Orthorhombic W4Mo3 from first principles

The starting structure is that of W (Im-3m), with 3/7 of the W replaced by Mo in one ordered arrangement.

We optimised the atoms and lattice with plane-wave PBEsol in VASP, keeping the symmetry. For comparison we relaxed it with the machine-learned potential PET-OMat-S and LAK (VASP).

Computing times, on virtual CPUs of a shared server
Method | k-points | One run
PBEsol (VASP) | 15×15×15 | 3 min on 12 CPUs
LAK (VASP) | 15×15×15 | 6.5 min on 16 CPUs
PET-OMat-S | n/a | under 1 s on 1 CPU
One run is the wall time to compute the 7-atom cell from scratch, at fixed geometry with those k-points, plus any analysis of its bands, orbitals and charges, which differs between methods.

The density of states is a broadened average over interpolated bands, and can be 20% or more from the value at the Fermi level itself. The k-mesh alone can make changes of about 3% in the density of states, so its trend here is hardly resolved.

data_W4Mo3
_symmetry_space_group_name_H-M 'Fmmm'
_symmetry_Int_Tables_number 69
_cell_length_a 3.145
_cell_length_b 4.459
_cell_length_c 31.082
_cell_angle_alpha 90
_cell_angle_beta 90
_cell_angle_gamma 90
loop_
_atom_site_label
_atom_site_fract_x
_atom_site_fract_y
_atom_site_fract_z
Mo1 0 0 0
Mo2 0 0 0.1427
W1 0 0 0.4286
W2 0 0 0.2858

At 0 K, PET-OMat-S finds no imaginary vibration in a supercell of 28 atoms.

Property | Method and value
Formation energy (eV/atom) | PBEsol gives −0.002, PET-OMat-S gives −0.007
Volume per atom (Å³) | PBEsol gives 15.57, PET-OMat-S gives 16.01, LAK gives 16.42
Bulk modulus (GPa) | PET-OMat-S gives 274
Density of states at E_F (states/eV per atom) | PBEsol gives 0.54, LAK gives 0.44

It has no band gap in PBEsol, and the states at the Fermi level are mainly Mo d and W d.